Relaxed structures: K2NaAlAs2

In K2NaAlAs2, every K atom was replaced by Au or Hg. Each began in the structure of K2NaAlAs2, and the atoms and the lattice relaxed within its symmetry.

Hg2NaAlAs2 (Ibam), held on the lattice of K2NaAlAs2, relaxed in PBE:
{"group": "Ibam", "cell": {"a": 6.808, "b": 15.109, "c": 6.522}, "sites": [["Al", "4a", 0, 0, 0.25], ["As", "8j", 0.187, 0.0931, 0], ["Hg", "8j", 0.0128, 0.2632, 0.5], ["Na", "4b", 0, 0.5, 0.25]]}
